Trigonal Ga4Al2N3As2P from first principles

Ga4Al2N3As2P was built from Ga4Al2N3P3 (R3; itself made from GaN by substitution) by replacing 66.7% of the P by As in an ordered pattern.

Method
r2SCAN: meta-GGA DFT (VASP), gave the structure
PBEsol: plane-wave DFT (VASP), relaxed for itself
SevenNet-l3i5: machine-learned potential, relaxed for itself

Computing times, on virtual CPUs of a shared Intel Xeon server
Method | k-points | One run
r2SCAN (VASP) | 7×7×7 | 3.1 min on 8 CPUs
PBEsol (VASP) | 7×7×7 | 2.2 min on 4 CPUs
MS1 (VASP) | 7×7×7 | 5.1 min on 4 CPUs
HSE06 (VASP) | 6×6×6 | 43 min on 16 CPUs
SevenNet-l3i5 | n/a | under 1 s on 1 CPU
One run is the wall time to compute the 12-atom cell from scratch, at fixed geometry with those k-points, plus any analysis of its bands, orbitals and charges, which differs between methods. HSE06 (VASP) takes its exact exchange from every second k-point along each axis.

The formation energy's elemental references include orthorhombic P. The density of states is a broadened average over interpolated bands, and can be 20% or more from the value at the Fermi level itself.

Structure
The crystal is trigonal (R3). Its primitive cell in fractional coordinates:
a, b, c = 6.892, 6.892, 6.892 Å; α, β, γ = 52.69°, 52.69°, 52.69°
N 0.6896 0.0423 0.3898
N 0.0423 0.3898 0.6896
N 0.3898 0.6896 0.0423
Al 0.6812 0.6812 0.6812
Al 0.3476 0.3476 0.3476
As 0.8773 0.8773 0.8773
As 0.2091 0.2091 0.2091
P 0.5455 0.5455 0.5455
Ga 0.8065 0.1621 0.4859
Ga 0.1621 0.4859 0.8065
Ga 0.0132 0.0132 0.0132
Ga 0.4859 0.8065 0.1621

Properties
Formation energy (eV/atom): r2SCAN gives −0.427, PBEsol gives −0.340, SevenNet-l3i5 gives −0.314
Volume per atom (Å³): r2SCAN gives 15.98, PBEsol gives 15.92, SevenNet-l3i5 gives 16.31
Bulk modulus (GPa): SevenNet-l3i5 gives 74
Density of states within 0.4 eV of E_F (states/eV per atom): r2SCAN gives 0.08, PBEsol gives 0.13

It has no band gap in r2SCAN. It has none in HSE06 either.

Stability
At 0 K, SevenNet-l3i5 finds no imaginary vibration at the zone centre.